Sr2CaInN (P4/mmm)

The starting structure is a calculated one from the Alexandria database (agm001624751).

The geometry is from r2SCAN (our DFT code, 500 eV cutoff) under symmetry constraints. Values from the hybrid HSE06 (our DFT code) follow a separate relaxation.

Computing times, on virtual CPUs of a shared AMD EPYC server
Method | k-points | One run
r2SCAN (our DFT code) | 8×8×8 | 60 s on 1 CPU
LAK (VASP) | 8×8×8 | not given
MS-PBEl (VASP) | 8×8×8 | not given
HSE06 (our DFT code) | 7×7×7 | 31 s on 4 CPUs
HSE12s (our DFT code) | 7×7×7 | 32 s on 4 CPUs
One run is the wall time to compute the 5-atom cell from scratch, at fixed geometry with those k-points, plus any analysis of its bands, orbitals and charges, which differs between methods.

The plasma energy is the unscreened one, from the bands' slopes on the Fermi surface, which was sampled on a fine grid of its own, and not on the k-mesh. It is not the plasmon's energy, which is shifted by transitions between bands. Among metals that have been measured, Drude fits to optical data mostly come within 10% of such values for simple and noble metals. They are up to about 40% lower for transition metals and their compounds, and lower still for strongly correlated ones. The mean over directions is a root mean square. The resistivity is only the part that phonons cause in a perfect, ordered crystal, by the Boltzmann equation with harmonic phonons and no thermal expansion. In tests, half of 74 compounds measured 1.1 to 2 times r2SCAN's value, or 1.2 to 2.1 times PBEsol's, in part from their defects. A quarter measured more, carbides often several times as much, and a few about a third less than was computed. With a mean free path under about 3 nm a real metal's resistivity begins to saturate. That is left out, and may be why PBEsol puts titanium's and vanadium's about 25% high. Vanadium's is 60% high in r2SCAN, which makes its coupling too strong. The mean over directions is the inverse of the mean conductivity, and is near a polycrystal's value. HSE06 tends to make a metal's bands too wide and its moments too large, so a GGA is often nearer to measurement.

The crystal is tetragonal (P4/mmm). Its primitive cell in extended XYZ format, in Å:
5
Lattice="5.3201 0 0 0 5.3201 0 0 0 4.8858" pbc="T T T"
N 0 0 2.443
Ca 0 0 0
Sr 0 2.66 2.443
Sr 2.66 0 2.443
In 2.66 2.66 0

Property | Method and value
Formation energy (eV/atom) | r2SCAN gives −0.648, HSE06 gives −0.489
Volume per atom (Å³) | r2SCAN gives 27.66, HSE06 gives 27.83
Resistivity from phonons at 300 K (mean over directions), in μΩ cm | r2SCAN gives 73.9
Drude plasma energy (mean over directions), in eV | r2SCAN gives 3.02

It has no band gap in r2SCAN. It has none in HSE06 or HSE12s either. PBEsol in our DFT code disagrees on the resistivity from phonons at 300 K (mean over directions), giving 101.4 μΩ cm.

At 0 K, r2SCAN finds no imaginary vibration in a supercell of 60 atoms, though the machine-learned potential MACE-MPA-0 finds it unstable, with imaginary vibration in a supercell of 40 atoms (down to 28i cm⁻¹).